Relaxed structures: Sc2VIr5B2

In Sc2VIr5B2, one B atom in 8 was replaced by C or Al. All runs used one cell of 40 atoms, in which the atoms and the lattice relaxed.

Sc2VIr5B2 (P4/mbm), spin-polarized, relaxed in r2SCAN:
{"group": "P4/mbm", "cell": {"a": 9.362, "c": 3.07}, "sites": [["B", "4g", 0.1226, 0.3774, 0], ["Ir", "2c", 0, 0.5, 0.5], ["Ir", "8j", 0.0707, 0.2181, 0.5], ["Sc", "4g", 0.1764, 0.6764, 0], ["V", "2a", 0, 0, 0]]}

Sc2VIr5B2 (P4/mbm), spin-polarized, relaxed in PBEsol:
{"group": "P4/mbm", "cell": {"a": 9.219, "c": 3.108}, "sites": [["B", "4g", 0.122, 0.378, 0], ["Ir", "2c", 0, 0.5, 0.5], ["Ir", "8j", 0.0711, 0.2159, 0.5], ["Sc", "4g", 0.1761, 0.6761, 0], ["V", "2a", 0, 0, 0]]}

C substituting for B in Sc2VIr5B2 (P4/mbm), 1 in 8, spin-polarized, relaxed in r2SCAN:
{"group": "Amm2", "cell": {"a": 6.193, "b": 13.184, "c": 13.174}, "sites": [["B", "2a", 0, 0, 0.1233], ["B", "2b", 0.5, 0, 0.1193], ["B", "2b", 0.5, 0, 0.8791], ["B", "4d", 0, 0.1217, 0.5001], ["B", "4e", 0.5, 0.122, 0.4999], ["C", "2a", 0, 0, 0.8758], ["Ir", "4c", 0.2444, 0, 0.9992], ["Ir", "4c", 0.25, 0, 0.4998], ["Ir", "8f", 0.2503, 0.1057, 0.1762], ["Ir", "8f", 0.2506, 0.1043, 0.8241], ["Ir", "8f", 0.2506, 0.1768, 0.3945], ["Ir", "8f", 0.2511, 0.1763, 0.6058], ["Sc", "2a", 0, 0, 0.3238], ["Sc", "2a", 0, 0, 0.676], ["Sc", "2b", 0.5, 0, 0.3231], ["Sc", "2b", 0.5, 0, 0.6757], ["Sc", "4d", 0, 0.1782, 0.0009], ["Sc", "4e", 0.5, 0.1758, 0.0004], ["V", "4d", 0, 0.2499, 0.25], ["V", "4e", 0.5, 0.2496, 0.7504]]}

C substituting for B in Sc2VIr5B2 (P4/mbm), 1 in 8, spin-polarized, relaxed in PBEsol:
{"group": "Amm2", "cell": {"a": 6.246, "b": 13.0, "c": 12.989}, "sites": [["B", "2a", 0, 0, 0.1226], ["B", "2b", 0.5, 0, 0.1178], ["B", "2b", 0.5, 0, 0.8862], ["B", "4d", 0, 0.1217, 0.5], ["B", "4e", 0.5, 0.1221, 0.5005], ["C", "2a", 0, 0, 0.8704], ["Ir", "4c", 0.2389, 0, 0.9994], ["Ir", "4c", 0.2493, 0, 0.5], ["Ir", "8f", 0.2428, 0.1069, 0.1775], ["Ir", "8f", 0.2488, 0.1777, 0.6069], ["Ir", "8f", 0.2512, 0.1778, 0.3933], ["Ir", "8f", 0.2628, 0.1055, 0.8225], ["Sc", "2a", 0, 0, 0.325], ["Sc", "2a", 0, 0, 0.6796], ["Sc", "2b", 0.5, 0, 0.3214], ["Sc", "2b", 0.5, 0, 0.674], ["Sc", "4d", 0, 0.1778, 0.9975], ["Sc", "4e", 0.5, 0.175, 0.0026], ["V", "4d", 0, 0.248, 0.7512], ["V", "4e", 0.5, 0.2492, 0.2498]]}

Al substituting for B in Sc2VIr5B2 (P4/mbm), 1 in 8, spin-polarized, relaxed in r2SCAN:
{"group": "Amm2", "cell": {"a": 6.408, "b": 13.037, "c": 13.087}, "sites": [["Al", "2a", 0, 0, 0.8751], ["B", "2a", 0, 0, 0.1128], ["B", "2b", 0.5, 0, 0.1312], ["B", "2b", 0.5, 0, 0.8789], ["B", "4d", 0, 0.1224, 0.4967], ["B", "4e", 0.5, 0.1218, 0.5018], ["Ir", "4c", 0.2501, 0, 0.4998], ["Ir", "4c", 0.2718, 0, 0.0042], ["Ir", "8f", 0.2403, 0.1066, 0.1797], ["Ir", "8f", 0.245, 0.1778, 0.6061], ["Ir", "8f", 0.2517, 0.177, 0.3936], ["Ir", "8f", 0.2765, 0.1126, 0.8195], ["Sc", "2a", 0, 0, 0.3246], ["Sc", "2a", 0, 0, 0.6694], ["Sc", "2b", 0.5, 0, 0.3252], ["Sc", "2b", 0.5, 0, 0.6723], ["Sc", "4d", 0, 0.1767, 0.0022], ["Sc", "4e", 0.5, 0.1792, 0.0032], ["V", "4d", 0, 0.2461, 0.7531], ["V", "4e", 0.5, 0.2443, 0.2465]]}

Al substituting for B in Sc2VIr5B2 (P4/mbm), 1 in 8, spin-polarized, relaxed in PBEsol:
{"group": "Amm2", "cell": {"a": 6.438, "b": 12.904, "c": 12.956}, "sites": [["Al", "2a", 0, 0, 0.8754], ["B", "2a", 0, 0, 0.1101], ["B", "2b", 0.5, 0, 0.1323], ["B", "2b", 0.5, 0, 0.8786], ["B", "4d", 0, 0.1223, 0.497], ["B", "4e", 0.5, 0.1219, 0.5016], ["Ir", "4c", 0.2504, 0, 0.4998], ["Ir", "4c", 0.2741, 0, 0.0042], ["Ir", "8f", 0.2379, 0.1072, 0.1803], ["Ir", "8f", 0.2451, 0.1784, 0.6069], ["Ir", "8f", 0.2505, 0.1776, 0.3929], ["Ir", "8f", 0.2781, 0.1131, 0.8189], ["Sc", "2a", 0, 0, 0.3251], ["Sc", "2a", 0, 0, 0.6697], ["Sc", "2b", 0.5, 0, 0.3249], ["Sc", "2b", 0.5, 0, 0.6716], ["Sc", "4d", 0, 0.1767, 0.0021], ["Sc", "4e", 0.5, 0.1796, 0.0037], ["V", "4d", 0, 0.2453, 0.7536], ["V", "4e", 0.5, 0.2431, 0.2461]]}
